Relaxed structures: RbO3Cl

A uniaxial stress strained RbO3Cl along [1-100]. Positive strain is tensile. The atoms and the rest of the lattice relaxed, so that the only stress is the imposed one.

RbO3Cl (R3m), -0.8% uniaxial strain along [1-100], relaxed in PBE (VASP):
{"group": "Cm", "cell": {"a": 7.118, "b": 6.067, "c": 4.652, "beta": 102.46}, "sites": [["Cl", "2a", 0.4908, 0, 0.5094], ["O", "2a", 0.4171, 0, 0.1797], ["O", "4b", 0.1187, 0.3001, 0.5827], ["Rb", "2a", 0.4788, 0.5, 0.0216]]}

RbO3Cl (R3m), +0.8% uniaxial strain along [1-100], relaxed in PBE (VASP):
{"group": "Cm", "cell": {"a": 7.029, "b": 6.066, "c": 4.666, "beta": 100.69}, "sites": [["Cl", "2a", 0.4904, 0, 0.5094], ["O", "2a", 0.4205, 0, 0.183], ["O", "4b", 0.1186, 0.3001, 0.5799], ["Rb", "2a", 0.4759, 0.5, 0.0237]]}

RbO3Cl (R3m), +1.6% uniaxial strain along [1-100], relaxed in PBE (VASP) (doubtful):
{"group": "Cm", "cell": {"a": 6.992, "b": 6.066, "c": 4.674, "beta": 99.82}, "sites": [["Cl", "2a", 0.4902, 0, 0.5094], ["O", "2a", 0.4222, 0, 0.1845], ["O", "4b", 0.1185, 0.3001, 0.5787], ["Rb", "2a", 0.4746, 0.5, 0.0248]]}

RbO3Cl (R3m), +1.6% uniaxial strain along [1-100], other dimensions held, relaxed in PBE (VASP):
{"group": "Cm", "cell": {"a": 7.099, "b": 6.067, "c": 4.701, "beta": 100.72}, "sites": [["Cl", "2a", 0.4904, 0, 0.5095], ["O", "2a", 0.4207, 0, 0.1855], ["O", "4b", 0.1174, 0.3, 0.5795], ["Rb", "2a", 0.478, 0.5, 0.0221]]}
